Relaxed structures: CrFe2Rh

In CrFe2Rh, every Rh atom was replaced by Cu or Ru. Each began in the structure of CrFe2Rh, and the atoms and the lattice relaxed within its symmetry.

CrFe2Rh (I4/mmm), spin-polarized, relaxed in r2SCAN (doubtful):
{"group": "I4/mmm", "cell": {"a": 3.721, "c": 7.494}, "sites": [["Cr", "2a", 0, 0, 0], ["Fe", "4d", 0, 0.5, 0.25], ["Rh", "2b", 0, 0, 0.5]]}

CrFe2Cu (I4/mmm), spin-polarized, relaxed in r2SCAN (doubtful):
{"group": "I4/mmm", "cell": {"a": 3.58, "c": 7.561}, "sites": [["Cr", "2a", 0, 0, 0], ["Cu", "2b", 0, 0, 0.5], ["Fe", "4d", 0, 0.5, 0.25]]}
